Relaxed structures: IrPt4Pd3

In IrPt4Pd3, one Pd atom in 12 (next to 4 Pd and 8 Pt) was replaced by Zn, Ag or Au. All runs used one cell of 32 atoms, in which the atoms and the lattice relaxed.

IrPt4Pd3 (C2/m), relaxed in r2SCAN:
{"group": "C2/m", "cell": {"a": 5.518, "b": 5.513, "c": 8.343, "beta": 109.3}, "sites": [["Ir", "2a", 0, 0, 0], ["Pd", "2b", 0, 0.5, 0], ["Pd", "4i", 0.2481, 0, 0.4965], ["Pt", "8j", 0.1272, 0.2501, 0.7543]]}

IrPt4Pd3 (C2/m), relaxed in PBEsol:
{"group": "C2/m", "cell": {"a": 5.488, "b": 5.484, "c": 8.274, "beta": 109.36}, "sites": [["Ir", "2a", 0, 0, 0], ["Pd", "2b", 0, 0.5, 0], ["Pd", "4i", 0.2485, 0, 0.4973], ["Pt", "8j", 0.1268, 0.2501, 0.7536]]}

Zn substituting for Pd (next to 4 Pd and 8 Pt) in IrPt4Pd3 (C2/m), 1 in 12, relaxed in r2SCAN:
32
Lattice="-0.0002 -7.7936 -0.0003 7.7936 0.0002 0.0003 -1.9482 -1.9482 7.8605" pbc="T T T"
Ir 0 -7.793 0.014
Pd 5.848 -5.848 0.005
Pd 1.945 -1.946 0.005
Pd 5.848 -1.945 0.014
Pt 1.957 -7.79 1.943
Pt 5.836 -7.792 1.943
Pt 0.004 -5.836 1.943
Pt 3.894 -5.826 1.935
Pt 1.967 -3.899 1.935
Pt 5.825 -3.898 1.935
Pt 0.001 -1.957 1.943
Pt 3.895 -1.968 1.935
Pd -0.001 -7.794 3.901
Pd 3.897 -7.794 3.9
Pd -0.001 -3.897 3.9
Pd 5.808 -1.985 3.948
Pd 1.986 -5.807 3.963
Pd 5.809 -5.808 3.95
Zn 3.897 -3.897 3.963
Pd 1.985 -1.984 3.95
Pt 1.954 -7.796 5.915
Pt 5.839 -7.8 5.911
Pt -0.002 -5.839 5.915
Pt 3.902 -5.835 5.929
Pt 1.958 -3.891 5.929
Pt 5.836 -3.891 5.925
Pt -0.006 -1.954 5.911
Pt 3.903 -1.957 5.925
Pd -0.002 -7.796 7.848
Ir 5.847 -5.846 7.841
Ir 1.947 -1.947 7.841
Ir 1.948 -5.845 7.851

Zn substituting for Pd (next to 4 Pd and 8 Pt) in IrPt4Pd3 (C2/m), 1 in 12, relaxed in PBEsol:
32
Lattice="0.0003 -7.7518 -0.0004 7.7518 -0.0003 0.0004 -1.9375 -1.9375 7.7965" pbc="T T T"
Ir 0.001 -7.752 0.011
Pd 5.816 -5.817 0.006
Pd 1.935 -1.936 0.006
Pd 5.817 -1.936 0.011
Pt 5.807 -7.751 1.932
Pt 1.945 -7.749 1.932
Pt 0.003 -5.807 1.932
Pt 3.874 -5.799 1.924
Pt 1.954 -3.878 1.924
Pt 5.798 -3.877 1.923
Pt 3.875 -1.954 1.923
Pt 0.001 -1.945 1.932
Pd 0 -7.753 3.875
Pd 3.877 -7.752 3.875
Pd 1.971 -5.781 3.925
Pd 5.783 -5.782 3.914
Pd 0 -3.875 3.875
Zn 3.876 -3.876 3.926
Pd 1.97 -1.969 3.914
Pd 5.782 -1.97 3.911
Pt 1.943 -7.754 5.863
Pt 5.809 -7.758 5.86
Pt -0.002 -5.809 5.863
Pt 3.881 -5.805 5.876
Pt 1.947 -3.871 5.876
Pt 5.806 -3.871 5.872
Pt -0.005 -1.943 5.86
Pt 3.881 -1.946 5.872
Pd -0.002 -7.754 7.786
Ir 1.938 -5.814 7.788
Ir 5.816 -5.815 7.779
Ir 1.937 -1.936 7.779

Ag substituting for Pd (next to 4 Pd and 8 Pt) in IrPt4Pd3 (C2/m), 1 in 12, relaxed in r2SCAN:
32
Lattice="-0.0025 -7.8101 -0.0008 7.8101 0.0025 0.0008 -1.9523 -1.9523 7.8841" pbc="T T T"
Ir -0.001 -7.808 0.01
Pd 5.861 -5.861 0.01
Ir 3.902 -3.906 0.004
Pd 1.947 -1.947 0.01
Pt 1.952 -7.807 1.944
Pt 5.853 -7.809 1.942
Pt 0.001 -5.856 1.944
Pt 3.901 -5.864 1.92
Pt 1.944 -3.907 1.92
Pt 5.863 -3.902 1.918
Pt -0.001 -1.955 1.942
Pt 3.905 -1.944 1.918
Pd -0.003 -7.81 3.914
Pd 3.903 -7.809 3.912
Pd -0.001 -3.905 3.912
Ag 3.903 -3.904 3.932
Pd 1.952 -5.856 3.978
Pd 5.857 -5.854 3.969
Pd 1.953 -1.95 3.969
Pd 5.857 -1.95 3.966
Pt 1.952 -7.809 5.945
Pt 5.854 -7.811 5.941
Pt -0.002 -5.855 5.945
Pt -0.004 -1.954 5.941
Pt 3.906 -5.866 5.965
Pt 1.941 -3.902 5.965
Pt 5.867 -3.898 5.96
Pt 3.909 -1.94 5.96
Pd -0.007 -7.814 7.876
Ir 5.859 -5.857 7.867
Pd 3.909 -3.898 7.883
Ir 1.95 -1.949 7.867

Ag substituting for Pd (next to 4 Pd and 8 Pt) in IrPt4Pd3 (C2/m), 1 in 12, relaxed in PBEsol:
32
Lattice="-0.0021 -7.7682 -0.0009 7.7682 0.0021 0.0009 -1.9417 -1.9417 7.8146" pbc="T T T"
Ir -0.001 -7.767 0.007
Pd 5.829 -5.829 0.01
Ir 3.881 -3.885 0.003
Pd 1.938 -1.937 0.01
Pt 1.941 -7.765 1.931
Pt 5.823 -7.767 1.929
Pt 0.001 -5.825 1.931
Pt 3.881 -5.833 1.91
Pt 1.933 -3.885 1.91
Pt 5.833 -3.882 1.908
Pt -0.001 -1.943 1.929
Pt 3.884 -1.933 1.908
Pd -0.002 -7.769 3.885
Pd 3.883 -7.767 3.884
Pd 1.941 -5.826 3.935
Pd 5.827 -5.825 3.928
Pd -0.001 -3.884 3.884
Ag 3.883 -3.883 3.898
Pd 1.942 -1.939 3.928
Pd 5.827 -1.939 3.925
Pt 1.942 -7.767 5.888
Pt 5.823 -7.769 5.884
Pt -0.001 -5.825 5.888
Pt 3.885 -5.835 5.905
Pt 1.931 -3.881 5.905
Pt 5.836 -3.879 5.902
Pt -0.003 -1.943 5.884
Pt 3.888 -1.93 5.902
Pd -0.005 -7.771 7.808
Ir 5.827 -5.826 7.8
Pd 3.888 -3.878 7.812
Ir 1.94 -1.939 7.8

Au substituting for Pd (next to 4 Pd and 8 Pt) in IrPt4Pd3 (C2/m), 1 in 12, relaxed in r2SCAN:
32
Lattice="-0.0031 -7.8129 -0.0009 7.8129 0.0031 0.0009 -1.9531 -1.9531 7.8887" pbc="T T T"
Ir -0.001 -7.811 0.005
Pd 5.861 -5.861 0.004
Ir 3.903 -3.907 0
Pd 1.949 -1.948 0.004
Pt 1.947 -7.811 1.94
Pt 5.859 -7.811 1.938
Pt -0.001 -5.862 1.94
Pt 3.903 -5.872 1.92
Pt 1.938 -3.906 1.92
Pt 5.871 -3.903 1.918
Pt -0.001 -1.951 1.938
Pt 3.906 -1.939 1.918
Pd -0.003 -7.813 3.918
Pd 3.903 -7.811 3.915
Pd -0.002 -3.906 3.915
Au 3.905 -3.905 3.923
Pd 1.943 -5.867 3.976
Pd 5.867 -5.865 3.973
Pd 1.945 -1.942 3.973
Pd 5.868 -1.941 3.972
Pt 1.949 -7.811 5.953
Pt 5.858 -7.811 5.951
Pt -0.002 -5.86 5.953
Pt 3.906 -5.87 5.967
Pt 1.94 -3.904 5.967
Pt 5.872 -3.902 5.965
Pt -0.001 -1.951 5.951
Pt 3.908 -1.938 5.965
Pd -0.006 -7.816 7.885
Ir -1.953 -5.861 7.883
Pd 3.91 -3.9 7.885
Ir 1.951 -1.95 7.884

Au substituting for Pd (next to 4 Pd and 8 Pt) in IrPt4Pd3 (C2/m), 1 in 12, relaxed in PBEsol:
32
Lattice="-0.0024 -7.7713 -0.0009 7.7713 0.0024 0.0009 -1.9425 -1.9425 7.8196" pbc="T T T"
Ir -0.001 -7.77 0.004
Pd 5.83 -5.83 0.004
Ir 3.883 -3.886 0.001
Pd 1.939 -1.939 0.004
Pt 1.938 -7.77 1.928
Pt 5.829 -7.77 1.926
Pt -0.001 -5.831 1.928
Pt 3.883 -5.841 1.91
Pt 1.928 -3.886 1.91
Pt 5.84 -3.883 1.908
Pt -0.001 -1.94 1.926
Pt 3.886 -1.929 1.908
Pd -0.003 -7.772 3.888
Pd 3.884 -7.77 3.887
Pd 1.933 -5.836 3.935
Pd 5.837 -5.835 3.932
Pd -0.001 -3.885 3.887
Au 3.885 -3.884 3.894
Pd 1.934 -1.932 3.932
Pd 5.838 -1.931 3.931
Pt 1.939 -7.77 5.896
Pt 5.828 -7.77 5.894
Pt -0.001 -5.83 5.896
Pt 3.885 -5.84 5.908
Pt 1.929 -3.884 5.908
Pt 5.841 -3.882 5.907
Pt -0.001 -1.941 5.894
Pt 3.887 -1.928 5.907
Pd -0.005 -7.774 7.817
Ir -1.942 -5.83 7.814
Pd 3.888 -3.88 7.816
Ir 1.941 -1.939 7.815
